Monoclinic Zn2Pb2AsP2Sb from first principles

Zn2Pb2AsP2Sb was derived from Cd2Sn2As3Sb (C2) by replacing 66.7% of the As by P in an ordered pattern, then replacing Sn by Pb, then replacing Cd by Zn.

The DFT code relaxed the cell in r2SCAN, with the DFT code's soft PAW datasets, plane waves to 500 eV, Gaussian smearing of 0.1 eV. A copy was also relaxed with PBEsol and the machine-learned potential PET-MAD-S 1.6.

Computing times, on virtual CPUs of a shared AMD EPYC server
Method | k-points | One run
r2SCAN | 7×7×7 | 3.1 min on 1 CPU
PBEsol | 7×7×7 | 2 min on 1 CPU
r2SCAN+rVV10 | 7×7×7 | 97 s on 1 CPU
HSE03 | 6×6×6 | 96 s on 6 CPUs
HSE06 | 6×6×6 | 1.8 min on 6 CPUs
PET-MAD-S 1.6 | n/a | under 1 s on 1 CPU
One run is the wall time to compute the 8-atom cell from scratch, at fixed geometry with those k-points, plus any analysis of its bands, orbitals and charges, which differs between methods.

The formation energy's elemental references include orthorhombic P. The density of states is a broadened average over interpolated bands, and can be 20% or more from the value at the Fermi level itself.

data_Zn2Pb2AsP2Sb
_symmetry_space_group_name_H-M 'C2'
_symmetry_Int_Tables_number 5
_cell_length_a 13.443
_cell_length_b 5.934
_cell_length_c 5.954
_cell_angle_alpha 90
_cell_angle_beta 116.09
_cell_angle_gamma 90
loop_
_atom_site_label
_atom_site_fract_x
_atom_site_fract_y
_atom_site_fract_z
As1 0 0.8114 0.5
P1 0.2496 0.2632 0.722
Zn1 0.1416 0.0011 0.406
Pb1 0.3729 0.0242 0.1307
Sb1 0 0.2098 0

At 0 K, r2SCAN finds no imaginary vibration at the zone centre.

Property | r2SCAN | PBEsol | PET-MAD-S 1.6
Formation energy (eV/atom) | −0.059 | 0.057 | −0.064
Volume per atom (Å³) | 26.66 | 26.20 | 26.58
Bulk modulus (GPa) | n/a | 55 | 55
Density of states at E_F (states/eV per atom) | 0.04 | 0.08 | n/a
Shear modulus (GPa) | n/a | 25 | 25
Debye temperature from elasticity (K) | n/a | 224 | 223
Highest phonon at Γ (cm⁻¹) | 305 | 311 | 314

It has no band gap in r2SCAN.